Relaxed structures: Ti5Si3

In Ti5Si3, every Ti atom was replaced by Nb or Hf. Each began in the structure of Ti5Si3, and the atoms and the lattice relaxed within its symmetry.

Ti5Si3 (P63/mcm), relaxed in AM05 (Quantum ESPRESSO):
{"group": "P6_3/mcm", "cell": {"a": 7.4, "c": 5.065}, "sites": [["Si", "6g", 0, 0.3931, 0.75], ["Ti", "4d", "1/3", "2/3", 0], ["Ti", "6g", 0, 0.2493, 0.25]]}

Ti5Si3 (P63/mcm), relaxed in LAK (VASP):
{"group": "P6_3/mcm", "cell": {"a": 7.493, "c": 5.163}, "sites": [["Si", "6g", 0, 0.3925, 0.75], ["Ti", "4d", "1/3", "2/3", 0], ["Ti", "6g", 0, 0.2506, 0.25]]}

Ti5Si3 (P63/mcm), relaxed in mBEEF (VASP):
{"group": "P6_3/mcm", "cell": {"a": 7.423, "c": 5.099}, "sites": [["Si", "6g", 0, 0.3924, 0.75], ["Ti", "4d", "1/3", "2/3", 0], ["Ti", "6g", 0, 0.2488, 0.25]]}

Nb5Si3 (P63/mcm), relaxed in mBEEF (VASP):
{"group": "P6_3/mcm", "cell": {"a": 7.507, "c": 5.219}, "sites": [["Nb", "4d", "1/3", "2/3", 0], ["Nb", "6g", 0, 0.2508, 0.25], ["Si", "6g", 0, 0.3931, 0.75]]}

Hf5Si3 (P63/mcm), relaxed in AM05 (Quantum ESPRESSO):
{"group": "P6_3/mcm", "cell": {"a": 7.82, "c": 5.443}, "sites": [["Hf", "4d", "1/3", "2/3", 0], ["Hf", "6g", 0, 0.2519, 0.25], ["Si", "6g", 0, 0.3918, 0.75]]}

Hf5Si3 (P63/mcm), relaxed in LAK (VASP):
{"group": "P6_3/mcm", "cell": {"a": 7.904, "c": 5.536}, "sites": [["Hf", "4d", "1/3", "2/3", 0], ["Hf", "6g", 0, 0.2533, 0.25], ["Si", "6g", 0, 0.3909, 0.75]]}

Hf5Si3 (P63/mcm), relaxed in mBEEF (VASP):
{"group": "P6_3/mcm", "cell": {"a": 7.807, "c": 5.424}, "sites": [["Hf", "4d", "1/3", "2/3", 0], ["Hf", "6g", 0, 0.2524, 0.25], ["Si", "6g", 0, 0.3908, 0.75]]}

Hf5Si3 (P63/mcm), held on the lattice of Ti5Si3, relaxed in r2SCAN (VASP):
{"group": "P6_3/mcm", "cell": {"a": 7.448, "c": 5.116}, "sites": [["Hf", "4d", "1/3", "2/3", 0], ["Hf", "6g", 0, 0.2458, 0.25], ["Si", "6g", 0, 0.3946, 0.75]]}

Hf5Si3 (P63/mcm), held on the lattice of Ti5Si3, relaxed in mBEEF (VASP):
{"group": "P6_3/mcm", "cell": {"a": 7.422, "c": 5.1}, "sites": [["Hf", "4d", "1/3", "2/3", 0], ["Hf", "6g", 0, 0.2455, 0.25], ["Si", "6g", 0, 0.3947, 0.75]]}
